Computed properties of Cu2HfBr6 (R-3)

The starting structure is a calculated one, made by putting other elements into a structure from the Materials Project or the Crystallography Open Database and relaxing it with the learned potential PET-OMat.

Method
r2SCAN: meta-GGA DFT (our DFT code), gave the structure
HSE06: hybrid DFT (Quantum ESPRESSO), at the r2SCAN geometry
PBEsol: plane-wave DFT (VASP), relaxed for itself

Computing times, on virtual CPUs of a shared AMD EPYC server
Method | k-points | One run
r2SCAN (our DFT code) | 5×5×5 | 60 s on 1 CPU
PBEsol (VASP) | 5×5×5 | not given
SCAN (GPAW) | 5×5×5 | not given
OFR2 (VASP) | 5×5×5 | not given
HSE06 (Quantum ESPRESSO) | 3×3×3 | not given
RS-DDH (VASP) | 3×3×3 | not given
One run is the wall time to compute the 9-atom cell from scratch, at fixed geometry with those k-points, plus any analysis of its bands, orbitals and charges, which differs between methods. One run of RS-DDH (VASP) leaves out the run for its permittivity.

The HSE06 k-mesh misses a band edge, which was reached by a step of 0.20 eV along the r2SCAN bands. The formation energy's elemental references include the Br2 molecule.

Structure
The crystal is trigonal (R-3). Its primitive cell in POSCAR format:
Cu2HfBr6
1.0
3.3791 1.9509 6.3757
-3.3791 1.9509 6.3757
0 -3.9019 6.3757
Cu Br Hf
2 6 1
Direct
0.5904 0.5904 0.5904
0.4096 0.4096 0.4096
0.3993 0.7703 0.0726
0.6007 0.2297 0.9274
0.7703 0.0726 0.3993
0.2297 0.9274 0.6007
0.0726 0.3993 0.7703
0.9274 0.6007 0.2297
0 0 0

Properties
Method | Band gap (eV) | Formation energy (eV/atom) | Volume per atom (Å³) | Mean static permittivity
r2SCAN | 1.81 | −1.139 | 28.02 | 8.3
HSE06 | 2.70 | n/a | n/a | n/a
PBEsol | 1.50 | −0.998 | 26.31 | 10.5

In r2SCAN the gap is indirect; the valence edge is mainly Cu d and Br p; the conduction edge is mainly Hf d. The machine-learned potential SevenNet-0 disagrees on the volume per atom, giving 30.47 Å³. The hybrid RS-DDH in the program VASP disagrees on the band gap, giving 3.42 eV. Local-orbital PBEsol in the program SIESTA has no result, as its relaxation didn't settle in 14 steps.

Stability
At 0 K, r2SCAN finds no imaginary vibration at the zone centre.